Relaxed structures: ZnSe

The crystal structure of ZnSe was changed from zinc blende to rocksalt, wurtzite or NiAs type. The composition was held, and the atoms and the lattice relaxed within each structure's symmetry.

ZnSe (F-43m), relaxed in LDA (SIESTA):
{"group": "F-43m", "cell": {"a": 5.623}, "sites": [["Se", "4d", 0.25, 0.25, 0.75], ["Zn", "4a", 0, 0, 0]]}

ZnSe (P63mc), relaxed in PW91 (GPAW):
{"group": "P6_3mc", "cell": {"a": 4.037, "c": 6.63}, "sites": [["Se", "2b", "1/3", "2/3", 0.3746], ["Zn", "2b", "1/3", "2/3", 0.0004]]}

ZnSe (P63mc), relaxed in rSCAN (GPAW):
{"group": "P6_3mc", "cell": {"a": 3.991, "c": 6.56}, "sites": [["Se", "2b", "1/3", "2/3", 0.3745], ["Zn", "2b", "1/3", "2/3", 0.0005]]}

ZnSe (P63/mmc), unstable to distortion according to a learned potential, relaxed in rSCAN (GPAW):
{"group": "P6_3/mmc", "cell": {"a": 3.777, "c": 6.117}, "sites": [["Se", "2c", "1/3", "2/3", 0.25], ["Zn", "2a", 0, 0, 0]]}

ZnSe (P63/mmc), unstable to distortion according to a learned potential, relaxed in LDA (SIESTA):
{"group": "P6_3/mmc", "cell": {"a": 3.745, "c": 6.024}, "sites": [["Se", "2c", "1/3", "2/3", 0.25], ["Zn", "2a", 0, 0, 0]]}
